Relaxed structures: ZnF2

In ZnF2, every Zn atom was replaced by Mg, Mn, Fe or Co. Each began in the structure of ZnF2, and the atoms and the lattice relaxed within its symmetry.

MnF2 (P42/mnm), spin-polarized, not the ground state, relaxed in PBE (GPAW):
{"group": "P4_2/mnm", "cell": {"a": 4.962, "c": 3.352}, "sites": [["F", "4f", 0.1946, 0.8054, 0.5], ["Mn", "2a", 0, 0, 0]]}

FeF2 (P42/mnm), spin-polarized, not the ground state, relaxed in PBE (GPAW):
{"group": "P4_2/mnm", "cell": {"a": 4.732, "c": 3.384}, "sites": [["F", "4f", 0.199, 0.801, 0.5], ["Fe", "2a", 0, 0, 0]]}

CoF2 (P42/mnm), spin-polarized, not the ground state, relaxed in PBE (GPAW):
{"group": "P4_2/mnm", "cell": {"a": 4.718, "c": 3.243}, "sites": [["Co", "2a", 0, 0, 0], ["F", "4f", 0.1962, 0.8038, 0.5]]}

FeF2 (P42/mnm), held on the lattice of ZnF2, spin-polarized, relaxed in PBE (GPAW):
{"group": "P4_2/mnm", "cell": {"a": 4.795, "c": 3.172}, "sites": [["F", "4f", 0.2038, 0.7962, 0.5], ["Fe", "2a", 0, 0, 0]]}
